Relaxed structures: TaNbCN

One point defect at a time was put into TaNbCN: N vacancy; Nb vacancy; N interstitial. The perfect cell has 36 atoms. Its lattice was held, and the atoms relaxed.

A neutral N vacancy in TaNbCN (P3m1), 36-atom cell, relaxed in PBEsol (VASP):
{"group": "R3m", "cell": {"a": 8.935, "c": 17.107}, "sites": [["C", "3a", 0, 0, 0.2766], ["C", "3a", 0, 0, 0.6111], ["C", "3a", 0, 0, 0.9448], ["C", "18c", 0.0001, 0.3339, 0.9442], ["N", "3a", 0, 0, 0.4448], ["N", "3a", 0, 0, 0.7781], ["N", "18c", 0.0008, 0.3356, 0.7781], ["Nb", "9b", 0.1078, 0.5539, 0.6927], ["Nb", "9b", 0.1106, 0.2212, 0.3605], ["Nb", "9b", 0.1106, 0.5553, 0.3605], ["Ta", "9b", 0.1077, 0.5538, 0.8629], ["Ta", "9b", 0.1107, 0.2214, 0.8617], ["Ta", "9b", 0.111, 0.222, 0.5282]]}

A neutral Nb vacancy in TaNbCN (P3m1), 36-atom cell, relaxed in PBEsol (VASP):
{"group": "R3m", "cell": {"a": 8.935, "c": 17.107}, "sites": [["C", "9b", 0.2136, 0.4273, 0.7194], ["C", "9b", 0.22, 0.11, 0.3878], ["C", "9b", 0.2218, 0.4436, 0.3903], ["N", "9b", 0.2139, 0.4278, 0.8911], ["N", "9b", 0.2212, 0.1106, 0.555], ["N", "9b", 0.2214, 0.1107, 0.8908], ["Nb", "3a", 0, 0, 0.4689], ["Nb", "3a", 0, 0, 0.8076], ["Nb", "18c", 0.006, 0.3344, 0.8044], ["Ta", "3a", 0, 0, 0.2976], ["Ta", "3a", 0, 0, 0.64], ["Ta", "3a", 0, 0, 0.9825], ["Ta", "18c", 0.0004, 0.332, 0.3058]]}

A neutral N interstitial in TaNbCN (P3m1), 36-atom cell, relaxed in PBEsol (VASP):
37
Lattice="0 -5.1586 -5.7024 -4.4675 -2.5793 5.7024 -4.4675 2.5793 -5.7024" pbc="T T T"
C -2.919 -3.46 -8.587
C -5.908 -3.447 -8.593
C -4.408 -0.871 -8.588
Ta -7.386 -4.307 -7.173
Ta -4.425 -4.319 -7.187
Ta -5.918 -1.737 -7.177
Ta -2.941 -1.723 -7.176
Ta -1.436 -4.235 -7.145
Ta -4.389 0.848 -7.144
N -2.959 -3.47 -5.755
N -5.931 -3.442 -5.762
N -4.462 -0.86 -5.762
Nb -7.413 -4.304 -4.301
Nb -4.448 -4.323 -4.307
Nb -1.448 -4.32 -4.305
Nb -3.068 -1.81 -4.342
Nb -5.943 -1.744 -4.303
Nb -4.426 0.842 -4.301
C -4.395 -5.996 -2.885
C -5.929 -3.46 -2.884
C -2.987 -3.524 -2.888
C -1.636 -1.567 -2.889
C -7.372 -0.875 -2.884
C -4.448 -0.899 -2.886
Ta -4.451 -4.323 -1.467
Ta -5.946 -1.754 -1.469
Ta -3.07 -1.806 -1.434
N -1.457 -0.861 -0.069
N -4.433 -6.026 -0.04
N -5.943 -3.451 -0.01
N -2.943 -3.465 -0.044
N -7.409 -0.859 -0.038
N -4.451 -0.854 -0.033
Nb -4.391 -4.314 1.379
Nb -5.905 -1.657 1.374
Nb -2.914 -1.727 1.397
N -5.392 -3.052 2.814
